Relaxed structures: Sc3RhGaAl2Sn2

The outermost plane of Sc on both faces of a (010) film of Sc3RhGaAl2Sn2 was replaced by Mg, Zr or Hf. The film has 18 atoms in its cell. They relaxed, at the in-plane lattice that an earlier step gave it.

A (010) film of Sc3RhGaAl2Sn2, about 12 Å thick ({10-10} on the underlying hexagonal axes), relaxed in PBEsol:
18
Lattice="6.9539 0 0 0 4.1105 0 0 0 23.6708" pbc="T T F"
Sc 0.611 0 6.715
Sn 2.71 2.055 6.659
Al 5.417 2.055 7.49
Sc 3.432 0 8.764
Ga 0.919 2.055 8.829
Rh 6.194 0 8.936
Al 5.438 2.055 10.181
Sn 2.766 2.055 10.85
Sc 0.681 0 11.24
Sc 4.158 0 12.431
Sn 6.243 2.055 12.821
Al 1.961 2.055 13.49
Rh 2.717 0 14.735
Ga 4.396 2.055 14.842
Sc 6.909 0 14.907
Al 1.94 2.055 16.181
Sc 4.088 0 16.956
Sn 6.187 2.055 17.012

A (010) film of Sc3RhGaAl2Sn2, about 12 Å thick ({10-10} on the underlying hexagonal axes), relaxed in r2SCAN:
18
Lattice="6.9539 0 0 0 4.1105 0 0 0 23.6708" pbc="T T F"
Sc 0.608 0 6.648
Sn 2.719 2.055 6.6
Al 5.419 2.055 7.458
Sc 3.428 0 8.723
Ga 0.921 2.055 8.79
Rh 6.195 0 8.906
Al 5.441 2.055 10.153
Sn 2.765 2.055 10.843
Sc 0.672 0 11.227
Sc 4.149 0 12.444
Sn 6.242 2.055 12.828
Al 1.964 2.055 13.517
Rh 2.718 0 14.765
Sc 6.905 0 14.948
Ga 4.398 2.055 14.881
Al 1.942 2.055 16.213
Sc 4.085 0 17.022
Sn 6.196 2.055 17.071

A (010) film of Sc3RhGaAl2Sn2, about 12 Å thick ({10-10} on the underlying hexagonal axes), with Mg for the outermost Sc, relaxed in PBEsol:
18
Lattice="6.9539 0 0 0 4.1105 0 0 0 23.3534" pbc="T T F"
Sn 2.738 2.055 6.387
Mg 0.718 0 6.555
Al 5.331 2.055 7.395
Sc 3.389 0 8.624
Rh 6.172 0 8.695
Ga 0.936 2.055 8.652
Al 5.454 2.055 10.026
Sn 2.77 2.055 10.701
Sc 0.658 0 11.03
Sc 4.135 0 12.323
Sn 6.247 2.055 12.653
Al 1.977 2.055 13.328
Rh 2.696 0 14.659
Sc 6.866 0 14.729
Ga 4.413 2.055 14.701
Al 1.855 2.055 15.959
Mg 4.195 0 16.798
Sn 6.215 2.055 16.967

A (010) film of Sc3RhGaAl2Sn2, about 12 Å thick ({10-10} on the underlying hexagonal axes), with Mg for the outermost Sc, relaxed in r2SCAN:
18
Lattice="6.9539 0 0 0 4.1105 0 0 0 23.3534" pbc="T T F"
Sn 2.745 2.055 6.336
Mg 0.738 0 6.525
Al 5.328 2.055 7.366
Sc 3.379 0 8.587
Ga 0.936 2.055 8.613
Rh 6.173 0 8.654
Al 5.453 2.055 9.996
Sn 2.769 2.055 10.7
Sc 0.646 0 11.006
Sc 4.123 0 12.347
Sn 6.246 2.055 12.653
Al 1.976 2.055 13.358
Rh 2.696 0 14.699
Ga 4.413 2.055 14.741
Sc 6.856 0 14.766
Al 1.851 2.055 15.987
Mg 4.215 0 16.829
Sn 6.222 2.055 17.017

A (010) film of Sc3RhGaAl2Sn2, about 12 Å thick ({10-10} on the underlying hexagonal axes), with Zr for the outermost Sc, relaxed in PBEsol:
18
Lattice="6.9539 0 0 0 4.1105 0 0 0 23.3534" pbc="T T F"
Sn 2.671 2.055 6.472
Zr 0.571 0 6.59
Al 5.444 2.055 7.283
Sc 3.458 0 8.595
Ga 0.916 2.055 8.674
Rh 6.192 0 8.811
Al 5.441 2.055 10.035
Sn 2.769 2.055 10.657
Sc 0.707 0 11.125
Sc 4.184 0 12.228
Sn 6.246 2.055 12.696
Al 1.964 2.055 13.319
Rh 2.715 0 14.543
Ga 4.393 2.055 14.679
Sc 6.935 0 14.758
Al 1.967 2.055 16.07
Zr 4.048 0 16.763
Sn 6.148 2.055 16.881

A (010) film of Sc3RhGaAl2Sn2, about 12 Å thick ({10-10} on the underlying hexagonal axes), with Zr for the outermost Sc, relaxed in r2SCAN:
18
Lattice="6.9539 0 0 0 4.1105 0 0 0 23.3534" pbc="T T F"
Sn 2.676 2.055 6.402
Zr 0.555 0 6.517
Al 5.447 2.055 7.246
Sc 3.462 0 8.558
Ga 0.919 2.055 8.635
Rh 6.196 0 8.777
Al 5.449 2.055 10.007
Sn 2.766 2.055 10.644
Sc 0.699 0 11.119
Sc 4.176 0 12.234
Sn 6.243 2.055 12.709
Al 1.972 2.055 13.346
Rh 2.719 0 14.576
Ga 4.396 2.055 14.718
Sc 6.939 0 14.796
Al 1.97 2.055 16.107
Zr 4.032 0 16.837
Sn 6.153 2.055 16.952

A (010) film of Sc3RhGaAl2Sn2, about 12 Å thick ({10-10} on the underlying hexagonal axes), with Hf for the outermost Sc, relaxed in PBEsol:
18
Lattice="6.9539 0 0 0 4.1105 0 0 0 23.3534" pbc="T T F"
Sn 2.655 2.055 6.459
Hf 0.573 0 6.629
Al 5.445 2.055 7.261
Sc 3.447 0 8.588
Ga 0.922 2.055 8.692
Rh 6.195 0 8.81
Al 5.442 2.055 10.023
Sn 2.775 2.055 10.663
Sc 0.714 0 11.133
Sc 4.191 0 12.22
Sn 6.252 2.055 12.69
Al 1.965 2.055 13.33
Rh 2.718 0 14.543
Ga 4.399 2.055 14.662
Sc 6.924 0 14.765
Al 1.968 2.055 16.093
Hf 4.05 0 16.724
Sn 6.131 2.055 16.895

A (010) film of Sc3RhGaAl2Sn2, about 12 Å thick ({10-10} on the underlying hexagonal axes), with Hf for the outermost Sc, relaxed in r2SCAN:
18
Lattice="6.9539 0 0 0 4.1105 0 0 0 23.3534" pbc="T T F"
Sn 2.655 2.055 6.393
Hf 0.558 0 6.566
Al 5.449 2.055 7.222
Sc 3.453 0 8.55
Ga 0.925 2.055 8.653
Rh 6.199 0 8.779
Al 5.449 2.055 9.996
Sn 2.772 2.055 10.649
Sc 0.706 0 11.129
Sc 4.183 0 12.224
Sn 6.249 2.055 12.705
Al 1.972 2.055 13.358
Rh 2.722 0 14.574
Ga 4.402 2.055 14.701
Sc 6.93 0 14.803
Al 1.972 2.055 16.132
Hf 4.035 0 16.788
Sn 6.132 2.055 16.96
